Relaxed structures: Ba3Ti2SnO9

A uniaxial stress strained Ba3Ti2SnO9 along [100]. Positive strain is tensile. The atoms and the rest of the lattice relaxed, so that the only stress is the imposed one.

Ba3Ti2SnO9 (Pmm2), -0.8% uniaxial strain along [100], relaxed in PBE (VASP):
{"group": "Pmm2", "cell": {"a": 4.044, "b": 12.184, "c": 4.213}, "sites": [["Ba", "1c", 0.5, 0, 0.4099], ["Ba", "2h", 0.5, 0.3278, 0.4189], ["O", "1a", 0, 0, 0.9394], ["O", "1b", 0, 0.5, 0.4283], ["O", "1d", 0.5, 0.5, 0.928], ["O", "2g", 0, 0.1632, 0.4602], ["O", "2g", 0, 0.3257, 0.936], ["O", "2h", 0.5, 0.1634, 0.9372], ["Sn", "1b", 0, 0.5, 0.9267], ["Ti", "2g", 0, 0.1633, 0.8916]]}

Ba3Ti2SnO9 (Pmm2), +0.8% uniaxial strain along [100], relaxed in PBE (VASP):
{"group": "Pmm2", "cell": {"a": 4.109, "b": 12.135, "c": 4.188}, "sites": [["Ba", "1c", 0.5, 0, 0.4104], ["Ba", "2h", 0.5, 0.3277, 0.4196], ["O", "1a", 0, 0, 0.9409], ["O", "1b", 0, 0.5, 0.4292], ["O", "1d", 0.5, 0.5, 0.9282], ["O", "2g", 0, 0.1631, 0.4584], ["O", "2g", 0, 0.3256, 0.9374], ["O", "2h", 0.5, 0.1633, 0.934], ["Sn", "1b", 0, 0.5, 0.9278], ["Ti", "2g", 0, 0.1632, 0.8924]]}

Ba3Ti2SnO9 (Pmm2), +1.6% uniaxial strain along [100], relaxed in PBE (VASP):
{"group": "Pmm2", "cell": {"a": 4.142, "b": 12.111, "c": 4.177}, "sites": [["Ba", "1c", 0.5, 0, 0.4105], ["Ba", "2h", 0.5, 0.3276, 0.4199], ["O", "1a", 0, 0, 0.9415], ["O", "1b", 0, 0.5, 0.4297], ["O", "1d", 0.5, 0.5, 0.9284], ["O", "2g", 0, 0.1631, 0.4576], ["O", "2g", 0, 0.3255, 0.938], ["O", "2h", 0.5, 0.1633, 0.9328], ["Sn", "1b", 0, 0.5, 0.9283], ["Ti", "2g", 0, 0.1632, 0.8926]]}

Ba3Ti2SnO9 (Pmm2), +1.6% uniaxial strain along [100], other dimensions held, relaxed in PBE (VASP):
{"group": "Pmm2", "cell": {"a": 4.142, "b": 12.159, "c": 4.2}, "sites": [["Ba", "1c", 0.5, 0, 0.409], ["Ba", "2h", 0.5, 0.3277, 0.419], ["O", "1a", 0, 0, 0.9417], ["O", "1b", 0, 0.5, 0.4295], ["O", "1d", 0.5, 0.5, 0.9285], ["O", "2g", 0, 0.163, 0.4599], ["O", "2g", 0, 0.3255, 0.9381], ["O", "2h", 0.5, 0.1633, 0.9334], ["Sn", "1b", 0, 0.5, 0.9279], ["Ti", "2g", 0, 0.1632, 0.8913]]}
